Li2CdZnSb2 (R3m)

This crystal was built from Li2CdZnP2 (R3m) by replacing P by Sb.

Structure relaxed by r2SCAN in the program VASP. Also run on that structure: the hybrid HSE06 (VASP).

Computing times, on virtual CPUs of a shared Intel Xeon server
Method | k-points | One run
r2SCAN (VASP) | 6×6×6 | not given
rSCAN (GPAW) | 6×6×6 | 22 min on 2 CPUs
M06-SX (VASP) | 4×4×4 | not given
HSE06 (VASP) | 4×4×4 | not given
One run is the wall time to compute the 6-atom cell from scratch, at fixed geometry with those k-points, plus any analysis of its bands, orbitals and charges, which differs between methods. Semilocal runs correct the energies, forces and stresses of HSE06 (VASP) for a coarse k-mesh, and a single run's time leaves them out.

Spin-orbit coupling is left out of the properties listed below, though the crystal holds Sb. For the thermal conductivity, force constants were fitted to randomly displaced supercells, with k-meshes of their own, for the phonons' Boltzmann equation with three-phonon, four-phonon and isotope scattering. The crystal is perfect, ordered and at its 0 K volume, and conduction and scattering by electrons are left out. With r2SCAN or PBEsol, half of about 90 measured crystals came within a fifth and nine in ten within a factor of 2, not counting the softest and most anharmonic, for which no value is given. Where no program gave Born charges under r2SCAN, PBEsol's were used, which in eleven tests changed a value by up to 4%. A random alloy can conduct several times less than an ordered one, and tens of times less if its masses differ widely. A learned potential lacks long-range dipole forces, and is typically 10 to 25% from DFT. The HSE06 k-mesh is coarse, which can put its gap about 0.05 eV off.

Method | Band gap (eV) | Formation energy (eV/atom) | Volume per atom (Å³) | Mean lattice thermal conductivity at 300 K (W/(m K))
r2SCAN | 0.80 | −0.460 | 23.07 | 3.64
HSE06 | 1.08 | n/a | n/a | n/a

In r2SCAN the gap is direct; the valence edge is mainly Sb p; the conduction edge is mainly Zn s and Sb s. rVV10 in the program Quantum ESPRESSO disagrees on the band gap, giving 0.11 eV. All-electron WC in the program FLEUR disagrees on the band gap, giving 0.26 eV. TM in the program VASP has no result, as its relaxation didn't settle in 14 steps.

At 0 K, PBEsol in the program VASP finds no imaginary vibration at the zone centre.

The crystal is trigonal (R3m). Its primitive cell in fractional coordinates:
a, b, c = 4.609, 4.609, 7.982 Å; α, β, γ = 106.78°, 106.78°, 60°
Li 0.0036 0.0036 0.0108
Li 0.5001 0.5001 0.5002
Sb 0.6234 0.6234 0.8703
Sb 0.1317 0.1317 0.395
Zn 0.2529 0.2529 0.7588
Cd 0.7511 0.7511 0.2534